Monoclinic RbNaBi2F8 from first principles

This crystal was derived from RbBiF4 (R-3m; itself made from SrF2 by substitution) by replacing 50% of the Rb by Cs in an ordered pattern, then replacing Cs by Na.

Method
Structure relaxed by PBEsol in a DFT program. Also run on that structure: the hybrid HSE06+D3(BJ)-ATM.

The HSE06+D3(BJ)-ATM k-mesh misses a band edge, which was reached by a step of 0.10 eV along the PBEsol bands. Spin-orbit coupling is left out of the properties listed below, though the crystal holds Bi.

Structure
{"space_group": "P2/m (No. 10)", "abc_angstrom": [7.143, 4.114, 7.281], "angles": [90, 110.2, 90], "sites": [["F", "2m", 0.1509, 0, 0.4501], ["F", "2n", 0.3651, 0.5, 0.5832], ["F", "2n", 0.0815, 0.5, 0.8251], ["F", "2m", 0.3531, 0, 0.1735], ["Na", "1a", 0, 0, 0], ["Rb", "1e", 0.5, 0.5, 0], ["Bi", "1f", 0, 0.5, 0.5], ["Bi", "1g", 0.5, 0, 0.5]]}

Stability
At 0 K, PBEsol finds a vibration that is very soft or unstable.

Properties
Property | PBEsol | HSE06+D3(BJ)-ATM
Band gap (eV) | 4.48 | 5.99
Formation energy (eV/atom) | −2.538 | n/a
Volume per atom (Å³) | 16.73 | n/a
Bulk modulus (GPa) | 48 | n/a
Mean electronic permittivity | 2.74 | n/a
Shear modulus (GPa) | 21 | n/a

In PBEsol the gap is nearly direct; the valence edge is mainly F p and Bi s; the conduction edge is mainly Bi p.

Computing times, on virtual CPUs of a shared Intel Xeon (Granite Rapids) server
Method | k-points | One run
PBEsol | 6×4×3 | 1.8 min on 1 CPU
HSE06+D3(BJ)-ATM | 3×2×2 | 3 min on 2 CPUs
One run is the wall time to compute the 12-atom cell from scratch, at fixed geometry with those k-points, plus any analysis of its bands, orbitals and charges, which differs between methods.